Computed properties of Mg6S5Se (R3)

This crystal was built from Zn6S5Se (R3; itself made from ZnS by substitution) by replacing Zn by Mg.

Method
HSE06: hybrid DFT (VASP), gave the structure
r2SCAN: meta-GGA DFT (VASP), relaxed for itself
MACE-MPA-0: machine-learned potential, relaxed for itself

Computing times, on virtual CPUs of a shared AMD EPYC server
Method | k-points | One run
HSE06 (VASP) | 3×3×3 | 3.9 min on 4 CPUs
r2SCAN (VASP) | 5×5×5 | 3.5 min on 2 CPUs
r2SCAN+D3(BJ) (VASP) | 5×5×5 | 9.3 min on 1 CPU
HLE17 (VASP) | 5×5×5 | 8.4 min on 1 CPU
SOGGA11-X (VASP) | 3×3×3 | 6 min on 2 CPUs
MACE-MPA-0 | n/a | under 1 s on 1 CPU
One run is the wall time to compute the 12-atom cell from scratch, at fixed geometry with those k-points, plus any analysis of its bands, orbitals and charges, which differs between methods. Semilocal runs correct the energies, forces and stresses of HSE06 (VASP) for a coarse k-mesh, and a single run's time leaves them out.

The formation energy's elemental references include the S8 molecule. The HSE06 k-mesh is coarse, which can put its gap about 0.05 eV off.

Structure
The crystal is trigonal (R3). Its primitive cell in extended XYZ format, in Å:
12
Lattice="3.5142 2.0289 6.5049 -3.5142 2.0289 6.5049 0 -4.0578 6.5049" pbc="T T T"
S 1.16 2.011 8.966
S 0 0 5.668
S 1.162 -2.01 8.966
S -2.321 -0.001 8.966
S 0 0 12.237
Mg 1.091 2.014 6.512
Mg 0 0 3.193
Mg 1.198 -1.952 6.512
Mg 0 0 16.173
Mg -2.289 -0.062 6.512
Mg 0 0 9.774
Se 0 0 18.731

Properties
Band gap (eV): HSE06 gives 4.29, r2SCAN gives 3.93
Formation energy (eV/atom): HSE06 gives −1.530, r2SCAN gives −1.628, MACE-MPA-0 gives −1.398
Volume per atom (Å³): HSE06 gives 23.19, r2SCAN gives 23.14, MACE-MPA-0 gives 23.88
Bulk modulus (GPa): MACE-MPA-0 gives 52
Harmonic-mean electron mass (m_e): r2SCAN gives 0.266
Harmonic-mean hole mass (m_e): r2SCAN gives 0.81

In HSE06 the gap is direct; the valence edge is mainly S p and Se p; the conduction edge is mainly S s and Mg s. SOGGA11-X typically makes a semiconductor's gap 1.6 eV too wide. The hybrid SOGGA11-X in the program VASP disagrees on the band gap, giving 6.24 eV.

Stability
At 0 K, MACE-MPA-0 finds no imaginary vibration at the zone centre.